Relaxed structures: LiP5

Films of LiP5 with (100) faces were cut to different thicknesses. Each has the bulk's composition, and bare surfaces. The in-plane lattice was held at the bulk's, and all atoms relaxed.

The (100) surface of LiP5 (Pna21), 5.3 Å film, relaxed in PBE (GPAW):
12
Lattice="6.7006 0 0 0 6.6239 0 0 0 16.6257" pbc="T T F"
P 0.77 2.947 6.411
Li 3.293 3.35 6.634
P 6.247 6.175 6.575
P 4.641 1.154 7.029
P 0.009 1.369 7.794
P 6.498 4.274 7.879
P 3.147 0.962 8.747
P 3.359 4.681 8.832
P 1.291 4.465 9.596
Li 6.643 0.038 9.992
P 2.897 2.863 10.051
P 4.12 6.259 10.215

The (100) surface of LiP5 (Pna21), 10.5 Å film, relaxed in PBE (GPAW):
24
Lattice="6.7006 0 0 0 6.6239 0 0 0 21.8866" pbc="T T F"
P 0.474 3.066 6.39
P 6.114 6.308 6.478
Li 3.012 3.276 6.617
P 4.482 1.142 7.118
P 6.582 1.442 7.787
P 6.207 4.457 7.821
P 2.788 4.317 8.936
P 3.195 0.872 8.952
P 0.754 4.677 9.649
P 3.943 2.704 10.058
P 4.118 5.775 10.058
Li 0.528 0.503 10.221
Li 6.173 3.815 11.665
P 2.583 2.463 11.829
P 2.758 6.016 11.828
P 5.947 1.365 12.238
P 3.506 4.184 12.934
P 3.912 1.005 12.951
P 0.494 1.145 14.065
P 0.118 4.754 14.1
P 2.219 4.454 14.769
Li 3.688 6.588 15.27
P 0.587 2.996 15.409
P 6.226 6.378 15.496

The (100) surface of LiP5 (Pna21), 15.8 Å film, relaxed in PBE (GPAW):
36
Lattice="6.7006 0 0 0 6.6239 0 0 0 27.1475" pbc="T T F"
P 0.227 3.158 6.329
P 6.033 6.354 6.492
Li 4.245 3.54 6.629
P 4.255 1.061 7.062
P 6.353 1.543 7.743
P 6.215 4.556 7.885
P 2.857 4.328 8.889
P 3.066 0.901 8.981
P 0.823 4.653 9.663
P 3.963 2.706 10.024
P 4.116 5.851 10.011
Li 0.468 0.492 10.103
Li 6.504 3.601 11.778
P 2.82 6.021 11.831
P 2.724 2.6 11.902
P 6.012 1.125 12.3
P 3.923 1.004 12.956
P 3.756 4.313 12.95
P 0.405 1.001 14.197
P 0.572 4.316 14.192
P 2.662 4.437 14.848
P 6.075 5.912 15.246
P 6.17 2.709 15.317
Li 3.153 0.289 15.369
Li 3.819 3.804 17.045
P 0.766 2.539 17.137
P 0.613 6.018 17.124
P 4.173 1.341 17.485
P 6.417 4.213 18.166
P 6.207 1.016 18.258
P 2.865 1.244 19.262
P 3.003 4.854 19.405
P 0.905 4.373 20.085
Li 0.895 0.228 20.519
P 2.683 3.042 20.655
P 3.577 6.47 20.818
